Computed properties of KSc2I6 (P-31m)

KSc2I6 was modelled from KSc2Br6 (P-31m) by replacing Br by I.

We optimised the atoms and lattice with plane-wave r2SCAN in VASP, keeping the symmetry. For comparison we relaxed it with PBEsol (Quantum ESPRESSO) and the machine-learned potential PET-OMat-S.

Computing times, on virtual CPUs of a shared Intel Xeon server
Method | k-points | One run
r2SCAN (VASP) | 6×6×5 | not given
r2SCAN (GPAW) | 6×6×5 | 12 min on 8 CPUs
PBEsol (Quantum ESPRESSO) | 6×6×5 | not given
rSCAN (VASP) | 6×6×5 | not given
PET-OMat-S | n/a | under 1 s on 1 CPU
One run is the wall time to compute the 9-atom cell from scratch, at fixed geometry with those k-points, plus any analysis of its bands, orbitals and charges, which differs between methods.

The formation energy's elemental references include the I2 molecule. The density of states is a broadened average over interpolated bands, and can be 20% or more from the value at the Fermi level itself.

Method | Formation energy (eV/atom) | Volume per atom (Å³) | Bulk modulus (GPa) | Density of states at E_F (states/eV per atom)
r2SCAN | −1.585 | 42.42 | n/a | 1.24
PBEsol | −1.465 | 40.89 | n/a | 1.09
PET-OMat-S | −1.392 | 44.19 | 10 | n/a

It has no band gap in r2SCAN, and the states at the Fermi level are mainly Sc d. The hybrid HSE06 in the program VASP has no result, as it failed a test of convergence.

At 0 K, PET-OMat-S finds no imaginary vibration in a supercell of 72 atoms.

Trigonal, P-31m (No. 162), with a = 7.446 Å, c = 7.952 Å
K 1a (0, 0, 0)
Sc 2d (1/3, 2/3, 1/2)
I 6k (0, 0.3592, 0.286)